Relaxed structures: CaSeO4

One point defect at a time was put into CaSeO4: Ca vacancy; O interstitial. The perfect cell has 36 atoms. Its lattice was held, and the atoms relaxed.

CaSeO4 (P6222), relaxed in PBEsol (VASP):
{"group": "P6_222", "cell": {"a": 7.18, "c": 6.604}, "sites": [["Ca", "3c", 0, 0.5, "2/3"], ["O", "12k", 0.1441, 0.4415, 0.3241], ["Se", "3d", 0, 0.5, "1/6"]]}

A neutral O interstitial in CaSeO4 (P6222), 36-atom cell, relaxed in PBEsol (VASP):
37
Lattice="7.1804 0 0 -3.5902 6.2184 0 0 0 13.2088" pbc="T T T"
O 5.141 1.942 0.034
O -1.5 4.476 0.049
O 1.559 4.217 0.09
Se -1.77 3.204 1.088
O 0.703 5.732 1.977
O -0.518 2.89 2.139
O 4.147 3.488 2.141
Ca 1.756 3.527 2.418
O 2.259 1.177 2.685
Se 3.456 0.21 3.239
O 4.531 1.001 4.246
O -0.704 5.206 4.218
Ca -1.764 3.155 4.379
O 2.297 4.693 4.379
O 0.447 2.461 4.585
O 2.966 3.45 4.667
Se 1.709 2.49 5.636
O 2.202 1.033 6.158
Ca 0.57 5.802 6.249
O -1.366 4.298 6.62
O 5.061 1.812 6.715
O 1.435 3.586 6.853
Se -1.767 3.1 7.711
O 4.151 3.555 8.7
O 0.903 5.445 8.662
O -0.573 2.74 8.821
O 2.532 1.045 8.999
Ca 1.787 3.217 9.101
Se 3.608 0.091 9.785
O 4.642 0.908 10.814
O -0.759 5.287 10.849
Ca -1.756 3.145 11.001
O 0.587 2.741 11.181
O 3.073 3.48 11.167
Se 1.867 2.989 12.216
Ca 0.187 6.172 12.967
O 2.202 1.639 13.086
